Relaxed structures: ScGa2AlO6

The amount of F in ScGa2AlO6 was varied, by putting it in place of one O atom (next to 1 Al, 1 Ga and 2 Sc) in cells of 40 and 20 atoms. In each cell the atoms and the lattice relaxed.

F substituting for O (next to 1 Al, 1 Ga and 2 Sc) in ScGa2AlO6 (C2/c), 4.17% F, relaxed in r2SCAN:
40
Lattice="3.9591 -4.4828 5.1462 3.9305 4.4803 5.1662 -5.4886 -4.4523 5.1617" pbc="T T T"
Sc -0.241 -0.915 1.305
O 0.58 -0.875 3.257
Ga 2.424 -0.838 3.639
Al -0.558 -2.436 3.868
O -1.881 -3.68 4.474
O 2.804 0.786 4.496
O 3.055 -2.175 4.758
O 0.15 -2.315 5.594
F -4.383 -3.714 5.789
O 0.167 0.915 5.836
Ga -2.409 -3.672 6.241
Ga 1.996 0.876 6.19
Sc -0.958 -0.848 6.44
Al 3.626 -1.87 6.488
Ga 0.792 -3.643 6.692
O 2.654 -3.564 7
O -2.262 -5.295 7.088
O 2.333 -0.732 7.081
O -2.103 -2.271 7.338
O 2.597 2.174 7.329
O 4.464 -2.132 8.118
O -0.212 -6.658 8.168
O -0.017 -3.677 8.4
O -0.228 -0.85 8.445
O 4.69 0.803 8.4
Ga 1.599 -0.816 8.816
Sc 3.365 -3.594 9.005
Al -1.347 -2.422 9.043
Ga 0.36 -5.304 9.271
Ga 5.064 -0.821 9.261
O 2.21 -5.348 9.626
O 6.906 -0.876 9.646
O 2.245 -2.15 9.884
O -0.632 -2.279 10.757
O -0.446 -5.247 10.984
O 4.306 -0.773 10.989
Al 3.002 -2.036 11.601
Ga -0.033 -3.628 11.839
O 1.811 -3.594 12.205
Sc 2.527 -3.599 14.123

F substituting for O (next to 1 Al, 1 Ga and 2 Sc) in ScGa2AlO6 (C2/c), 4.17% F, relaxed in PBEsol:
40
Lattice="3.9534 -4.48 5.1491 3.9268 4.4781 5.1679 -5.4883 -4.4517 5.1685" pbc="T T T"
Sc -0.244 -0.916 1.307
O 0.572 -0.872 3.256
Ga 2.421 -0.839 3.641
Al -0.562 -2.427 3.871
O -1.887 -3.673 4.476
O 2.803 0.79 4.496
O 3.045 -2.187 4.758
O 0.148 -2.305 5.602
F -4.397 -3.703 5.796
O 0.16 0.905 5.837
Ga -2.402 -3.667 6.249
Ga 1.996 0.872 6.193
Sc -0.96 -0.849 6.444
Al 3.63 -1.884 6.49
Ga 0.791 -3.64 6.697
O 2.658 -3.571 7.009
O -2.264 -5.296 7.094
O 2.33 -0.74 7.085
O -2.113 -2.254 7.343
O 2.586 2.183 7.331
O 4.465 -2.146 8.127
O -0.213 -6.666 8.177
O -0.024 -3.669 8.405
O -0.24 -0.843 8.448
O 4.682 0.805 8.406
Ga 1.595 -0.819 8.822
Sc 3.36 -3.594 9.013
Al -1.353 -2.412 9.051
Ga 0.354 -5.301 9.275
Ga 5.057 -0.823 9.267
O 2.21 -5.341 9.636
O 6.905 -0.873 9.656
O 2.235 -2.163 9.889
O -0.631 -2.266 10.768
O -0.448 -5.251 10.993
O 4.297 -0.776 10.996
Al 2.995 -2.042 11.609
Ga -0.042 -3.626 11.849
O 1.81 -3.597 12.217
Sc 2.517 -3.597 14.131

F substituting for O (next to 1 Al, 1 Ga and 2 Sc) in ScGa2AlO6 (C2/c), 8.33% F, relaxed in r2SCAN:
20
Lattice="-0.7844 0.0253 5.1769 4.7642 -4.5357 -0.0285 4.7225 4.4914 0.0088" pbc="T T T"
O 5.64 2.153 0.445
F 1.065 0.788 0.637
O 5.852 -0.827 0.662
Ga 3.051 0.835 1.063
Al 4.449 -1.939 1.314
Sc 4.499 3.593 1.31
Ga 6.283 0.801 1.518
O 8.152 0.877 1.832
O 3.148 -0.8 1.925
O 3.383 2.214 2.198
O 5.267 -2.197 2.961
O 5.496 0.785 3.245
O 0.564 -0.871 3.292
Ga 2.405 -0.845 3.673
Sc 4.11 -3.664 3.781
Al 4.176 2.053 3.893
Ga 5.856 -0.863 4.106
O 7.712 -0.893 4.488
O 2.835 0.801 4.473
O 3.08 -2.192 4.755

F substituting for O (next to 1 Al, 1 Ga and 2 Sc) in ScGa2AlO6 (C2/c), 8.33% F, relaxed in PBEsol:
20
Lattice="-0.7955 0.0228 5.1986 4.738 -4.5193 -0.0408 4.7267 4.5069 -0.0029" pbc="T T T"
O 5.645 2.181 0.436
F 1.03 0.805 0.63
O 5.836 -0.821 0.653
Ga 3.068 0.845 1.059
Al 4.439 -1.944 1.304
Sc 4.508 3.595 1.302
Ga 6.258 0.808 1.516
O 8.141 0.885 1.828
O 3.122 -0.807 1.916
O 3.378 2.252 2.195
O 5.239 -2.198 2.969
O 0.538 -0.851 3.299
O 5.485 0.807 3.253
Ga 2.392 -0.822 3.673
Sc 4.061 -3.633 3.781
Al 4.163 2.08 3.898
Ga 5.828 -0.852 4.113
O 7.697 -0.859 4.494
O 2.821 0.826 4.468
O 3.041 -2.193 4.763
